Relaxed structures: Ba3Nb2O8

In Ba3Nb2O8, every Ba atom was replaced by Ca or Pb. Each began in the structure of Ba3Nb2O8, and the atoms and the lattice relaxed within its symmetry.

Ba3Nb2O8 (R-3m), relaxed in MS2 (VASP):
{"group": "R-3m", "cell": {"a": 6.076, "c": 21.325}, "sites": [["Ba", "3a", 0, 0, 0], ["Ba", "6c", 0, 0, 0.199], ["Nb", "6c", 0, 0, 0.4057], ["O", "6c", 0, 0, 0.3186], ["O", "18h", 0.0025, 0.5012, 0.7682]]}

Ca3Nb2O8 (R-3m), unstable to distortion according to a learned potential, relaxed in MS2 (VASP):
{"group": "R-3m", "cell": {"a": 5.915, "c": 18.723}, "sites": [["Ca", "3a", 0, 0, 0], ["Ca", "6c", 0, 0, 0.1857], ["Nb", "6c", 0, 0, 0.4013], ["O", "6c", 0, 0, 0.3035], ["O", "18h", 0.0155, 0.5077, 0.7655]]}

Pb3Nb2O8 (R-3m), unstable to distortion according to a learned potential, relaxed in MS2 (VASP):
{"group": "R-3m", "cell": {"a": 6.019, "c": 19.951}, "sites": [["Nb", "6c", 0, 0, 0.403], ["O", "6c", 0, 0, 0.3117], ["O", "18h", 0.0103, 0.5052, 0.7662], ["Pb", "3a", 0, 0, 0], ["Pb", "6c", 0, 0, 0.186]]}

Pb3Nb2O8 (R-3m), held on the lattice of Ba3Nb2O8, relaxed in HSE06 (VASP):
{"group": "R-3m", "cell": {"a": 6.092, "c": 21.187}, "sites": [["Nb", "6c", 0, 0, 0.4029], ["O", "6c", 0, 0, 0.3197], ["O", "18h", 0.0048, 0.5024, 0.7639], ["Pb", "3a", 0, 0, 0], ["Pb", "6c", 0, 0, 0.1698]]}

Pb3Nb2O8 (R-3m), held on the lattice of Ba3Nb2O8, relaxed in PBEsol (Quantum ESPRESSO):
{"group": "R-3m", "cell": {"a": 6.017, "c": 21.284}, "sites": [["Nb", "6c", 0, 0, 0.4031], ["O", "6c", 0, 0, 0.3192], ["O", "18h", 0.0086, 0.5043, 0.7649], ["Pb", "3a", 0, 0, 0], ["Pb", "6c", 0, 0, 0.1736]]}

Pb3Nb2O8 (R-3m), held on the lattice of Ba3Nb2O8, relaxed in r2SCAN (VASP):
{"group": "R-3m", "cell": {"a": 6.06, "c": 21.354}, "sites": [["Nb", "6c", 0, 0, 0.4033], ["O", "6c", 0, 0, 0.3197], ["O", "18h", 0.0069, 0.5035, 0.7649], ["Pb", "3a", 0, 0, 0], ["Pb", "6c", 0, 0, 0.1728]]}

Pb3Nb2O8 (R-3m), held on the lattice of Ba3Nb2O8, relaxed in MS2 (VASP):
{"group": "R-3m", "cell": {"a": 6.076, "c": 21.325}, "sites": [["Nb", "6c", 0, 0, 0.4021], ["O", "6c", 0, 0, 0.3174], ["O", "18h", 0.0104, 0.5052, 0.7637], ["Pb", "3a", 0, 0, 0], ["Pb", "6c", 0, 0, 0.171]]}
